Crystal record: BaCuMnTe3 (P21/m)

This crystal was derived from BaCuMnSe3 (P21/m) by replacing Se by Te.

Method
VASP relaxed the cell in PBEsol, with PBE PAW potentials (Mn_pv, Cu, Te, Ba_sv_GW), a 520 eV cutoff, Gaussian smearing of 0.1 eV. That geometry also served for r2SCAN (GPAW). A copy was also relaxed with the machine-learned potential SevenNet-0.

Computing times, on virtual CPUs of a shared Intel Xeon server
Method | k-points | One run
PBEsol (VASP) | 4×8×4 | not given
r2SCAN (GPAW) | 4×8×4 | 14 min on 8 CPUs
HSE06 (VASP) | 3×5×2 | not given
SevenNet-0 | n/a | under 1 s on 1 CPU
PBEsol+DMFT (w2dynamics) | 8×4×4 | not given
One run is the wall time to compute the 12-atom cell from scratch, at fixed geometry with those k-points, plus any analysis of its bands, orbitals and charges, which differs between methods. DMFT's k-points and times are for primitive cells, which can have fewer atoms, and one run covers its bands and all the iterations of its loop.

The formation energy's elemental references include antiferromagnetic fcc Mn. The spins were started parallel, and another order may lie lower.

Structure
data_BaCuMnTe3
_symmetry_space_group_name_H-M 'P21/m'
_symmetry_Int_Tables_number 11
_cell_length_a 8.667
_cell_length_b 4.208
_cell_length_c 9.513
_cell_angle_alpha 90
_cell_angle_beta 107.37
_cell_angle_gamma 90
loop_
_atom_site_label
_atom_site_fract_x
_atom_site_fract_y
_atom_site_fract_z
Mn1 0.3222 0.25 0.8484
Cu1 0.0687 0.75 0.5814
Te1 0.8809 0.25 0.1295
Te2 0.458 0.25 0.1442
Te3 0.2426 0.25 0.5518
Ba1 0.2003 0.75 0.2576

Properties
Property | Method and value
Formation energy (eV/atom) | PBEsol gives −0.607, SevenNet-0 gives −0.702
Spin moment per atom (μB) | PBEsol gives 0.67, r2SCAN gives 0.67
Volume per atom (Å³) | PBEsol gives 27.59, SevenNet-0 gives 29.75
Bulk modulus (GPa) | SevenNet-0 gives 29

It has no band gap in PBEsol, and the states at the Fermi level are mainly Te p and Mn d. All-electron PBEsol in the program Elk has no result, as it failed a test of convergence. Dynamical mean-field theory (PBEsol+DMFT in w2dynamics; U = 6 eV and J = 0.76 eV on Mn d; a static U of 2 eV on Te p) describes the paramagnet at 600 K. Such results depend on U and J, and some true Mott insulators stay metals. The paramagnet is a bad metal, in which d electrons of Mn scatter too strongly to form quasiparticles, so it has no mass enhancement. It has unscreened d moments of up to 3.9 μB.

Stability
At 0 K, SevenNet-0 finds no imaginary vibration in a supercell of 24 atoms.